Relaxed structures: Pd2Al3

In Pd2Al3, one Pd atom in 12 was replaced by Ni, Pt or Au. All runs used one cell of 30 atoms, in which the atoms and the lattice relaxed.

Ni substituting for Pd in Pd2Al3 (P-3m1), 1 in 12, relaxed in PBE (VASP):
{"group": "P31m", "cell": {"a": 7.305, "c": 10.424}, "sites": [["Al", "1a", 0, 0, 0.1735], ["Al", "1a", 0, 0, 0.6846], ["Al", "2b", "1/3", "2/3", 0.1774], ["Al", "2b", "1/3", "2/3", 0.6792], ["Al", "3c", 0, 0.327, 0.9941], ["Al", "3c", 0, 0.3336, 0.5006], ["Al", "3c", 0, 0.6675, 0.3218], ["Al", "3c", 0, 0.6755, 0.8246], ["Ni", "1a", 0, 0, 0.9247], ["Pd", "1a", 0, 0, 0.4203], ["Pd", "2b", "1/3", "2/3", 0.4217], ["Pd", "2b", "1/3", "2/3", 0.9211], ["Pd", "3c", 0, 0.6667, 0.0776], ["Pd", "3c", 0, 0.6683, 0.5805]]}

Pt substituting for Pd in Pd2Al3 (P-3m1), 1 in 12, relaxed in PBE (VASP):
{"group": "P31m", "cell": {"a": 7.333, "c": 10.468}, "sites": [["Al", "1a", 0, 0, 0.323], ["Al", "1a", 0, 0, 0.8224], ["Al", "2b", "1/3", "2/3", 0.3218], ["Al", "2b", "1/3", "2/3", 0.8218], ["Al", "3c", 0, 0.3328, 0.1777], ["Al", "3c", 0, 0.3336, 0.6774], ["Al", "3c", 0, 0.6666, 0.4999], ["Al", "3c", 0, 0.6671, 0.0018], ["Pd", "1a", 0, 0, 0.5792], ["Pd", "2b", "1/3", "2/3", 0.0785], ["Pd", "2b", "1/3", "2/3", 0.5785], ["Pd", "3c", 0, 0.3332, 0.4208], ["Pd", "3c", 0, 0.3347, 0.9202], ["Pt", "1a", 0, 0, 0.0812]]}

Au substituting for Pd in Pd2Al3 (P-3m1), 1 in 12, relaxed in PBE (VASP):
{"group": "P31m", "cell": {"a": 7.355, "c": 10.476}, "sites": [["Al", "1a", 0, 0, 0.1807], ["Al", "1a", 0, 0, 0.6711], ["Al", "2b", "1/3", "2/3", 0.1782], ["Al", "2b", "1/3", "2/3", 0.6763], ["Al", "3c", 0, 0.3337, 0.4989], ["Al", "3c", 0, 0.3379, 0.0065], ["Al", "3c", 0, 0.656, 0.8209], ["Al", "3c", 0, 0.6664, 0.3227], ["Au", "1a", 0, 0, 0.9134], ["Pd", "1a", 0, 0, 0.4209], ["Pd", "2b", "1/3", "2/3", 0.4206], ["Pd", "2b", "1/3", "2/3", 0.9214], ["Pd", "3c", 0, 0.6666, 0.5789], ["Pd", "3c", 0, 0.6697, 0.0791]]}
